Monoclinic Ge5SiP6 from first principles

The starting structure is that of GeP (C2/m), with 1/6 of the Ge replaced by Si in one ordered arrangement.

How was it computed?
We optimised the atoms and lattice with plane-wave PBE+D3(BJ) in GPAW, keeping the symmetry. We then ran the hybrid PBE0@PBE (GPAW) on the result. For comparison we relaxed it with the machine-learned potential PET-OMat-S+D3(BJ).

Computing times, on virtual CPUs of a shared server
Method | k-points | One run
PBE+D3(BJ) (GPAW) | 7×7×3 | 2 min on 4 CPUs
PBE0@PBE (GPAW) | 4×4×2 | 6.3 min on 2 CPUs
PET-OMat-S+D3(BJ) | n/a | under 1 s on 1 CPU
One run is the wall time to compute the 12-atom cell from scratch, at fixed geometry with those k-points, plus any analysis of its bands, orbitals and charges, which differs between methods.

The formation energy's elemental references include orthorhombic P.

Where are the atoms?
data_Ge5SiP6
_symmetry_space_group_name_H-M 'Cm'
_symmetry_Int_Tables_number 8
_cell_length_a 14.469
_cell_length_b 3.657
_cell_length_c 8.98
_cell_angle_alpha 90
_cell_angle_beta 97.88
_cell_angle_gamma 90
loop_
_atom_site_label
_atom_site_fract_x
_atom_site_fract_y
_atom_site_fract_z
Si1 0.7523 0 0.78
P1 0.0309 0 0.8413
P2 0.9696 0 0.1555
P3 0.35 0 0.8016
P4 0.6418 0 0.1961
P5 0.67 0 0.546
P6 0.3354 0 0.4605
Ge1 0.6269 0 0.9305
Ge2 0.3733 0 0.067
Ge3 0.2457 0 0.2207
Ge4 0.0736 0 0.594
Ge5 0.9305 0 0.4068

What does the calculation predict?
Property | Method and value
Band gap (eV) | PBE+D3(BJ) gives 0.26, PBE0@PBE gives 1.24
Formation energy (eV/atom) | PBE+D3(BJ) gives −0.041, PET-OMat-S+D3(BJ) gives −0.030
Volume per atom (Å³) | PBE+D3(BJ) gives 19.61, PET-OMat-S+D3(BJ) gives 19.32
Bulk modulus (GPa) | PET-OMat-S+D3(BJ) gives 46

What is known of its stability?
At 0 K, PET-OMat-S+D3(BJ) finds no imaginary vibration in a supercell of 24 atoms.